Crystal record: Si2BGe (C2/m)

Si2BGe was built from Si2CGe (C2/m; itself made from Si by substitution) by replacing C by B.

How was it computed?
r2SCAN: meta-GGA DFT (VASP), gave the structure
PBEsol: plane-wave DFT (GPAW), relaxed for itself
RPA@r2SCAN: random-phase approximation (VASP), at the r2SCAN geometry

Computing times, on virtual CPUs of a shared AMD EPYC server
Method | k-points | One run
r2SCAN (VASP) | 11×11×12 | not given
r2SCAN (GPAW) | 11×11×12 | 5.8 min on 8 CPUs
PBEsol (GPAW) | 11×11×12 | 2.9 min on 4 CPUs
LAK (VASP) | 11×11×12 | not given
MS1 (VASP) | 11×11×12 | not given
HSE06 (VASP) | 10×10×10 | not given
RPA@r2SCAN (VASP) | n/a | not given
One run is the wall time to compute the 4-atom cell from scratch, at fixed geometry with those k-points, plus any analysis of its bands, orbitals and charges, which differs between methods. HSE06 (VASP) takes its exact exchange from every second k-point along each axis. The RPA's time for a cell covers about twenty starts of its program, on the primitive cell and several k-meshes, which count as one run.

A machine-learned potential finds that this structure, once disturbed, distorts and gains at least 421 meV per atom. The RPA's numerical error is about 5 meV per atom in a crystal with a clear gap and 15 in one without, or at times three times that, so it doesn't resolve smaller differences. The Fermi velocity is from interpolated bands, which at times puts it 10 to 20% too low. The density of states is a broadened average over interpolated bands, and can be 20% or more from the value at the Fermi level itself.

Where are the atoms?
data_Si2BGe
_symmetry_space_group_name_H-M 'C2/m'
_symmetry_Int_Tables_number 12
_cell_length_a 6.708
_cell_length_b 4.939
_cell_length_c 5.139
_cell_angle_alpha 90
_cell_angle_beta 123.72
_cell_angle_gamma 90
loop_
_atom_site_label
_atom_site_fract_x
_atom_site_fract_y
_atom_site_fract_z
B1 0 0 0
Si1 0.25 0.25 0
Ge1 0 0 0.5

What does the calculation predict?
Property | Method and value
Formation energy (eV/atom) | r2SCAN gives 0.920, PBEsol gives 0.823, RPA@r2SCAN gives 0.993
Volume per atom (Å³) | r2SCAN gives 17.70, PBEsol gives 17.75
Density of states at E_F (states/eV per atom) | r2SCAN gives 0.41, PBEsol gives 0.44
Mean Fermi velocity (10⁵ m/s) | r2SCAN gives 9.0, PBEsol gives 8.3

It has no band gap in r2SCAN. It has none in HSE06 either. Local-orbital BLYP in the program SIESTA disagrees on the volume per atom, giving 19.89 Å³. The machine-learned potential SevenNet-l3i5 has no result, as its cell changes shape by over a third as it relaxes.

What is known of its stability?
In r2SCAN it is unstable against its elements.